Relaxed structures: BeTe

Films of BeTe with (110) faces were cut to different thicknesses. Each has the bulk's composition, and bare surfaces. The in-plane lattice was held at the bulk's, and all atoms relaxed.

The (110) surface of BeTe (F-43m), 5.9 Å film, relaxed in PBEsol (Quantum ESPRESSO):
6
Lattice="5.6073 0 0 0 3.965 0 0 0 16.9631" pbc="T T F"
Te 1.431 0 6.342
Be 2.574 1.982 6.949
Be 0.213 0 8.482
Te 4.394 1.982 8.482
Be 2.574 1.982 10.015
Te 1.431 0 10.621

The (110) surface of BeTe (F-43m), 13.9 Å film, relaxed in PBEsol (Quantum ESPRESSO):
14
Lattice="5.6073 0 0 0 3.965 0 0 0 24.8894" pbc="T T F"
Te 1.357 0 6.328
Be 2.472 1.982 6.981
Be 0.09 0 8.414
Te 4.292 1.982 8.489
Te 1.463 0 10.446
Be 2.872 1.982 10.472
Be 0.073 0 12.445
Te 4.275 1.982 12.445
Te 1.463 0 14.443
Be 2.872 1.982 14.417
Te 4.292 1.982 16.401
Be 0.09 0 16.475
Be 2.472 1.982 17.908
Te 1.357 0 18.562

The (110) surface of BeTe (F-43m), 17.8 Å film, relaxed in PBEsol (Quantum ESPRESSO):
18
Lattice="5.6073 0 0 0 3.965 0 0 0 28.8525" pbc="T T F"
Te 1.342 0 6.324
Be 2.456 1.982 6.98
Be 0.075 0 8.41
Te 4.276 1.982 8.488
Te 1.448 0 10.442
Be 2.858 1.982 10.474
Be 0.056 0 12.436
Te 4.259 1.982 12.448
Te 1.454 0 14.426
Be 2.855 1.982 14.426
Be 0.056 0 16.417
Te 4.259 1.982 16.405
Te 1.448 0 18.411
Be 2.858 1.982 18.379
Be 0.075 0 20.443
Te 4.276 1.982 20.364
Be 2.456 1.982 21.872
Te 1.342 0 22.528
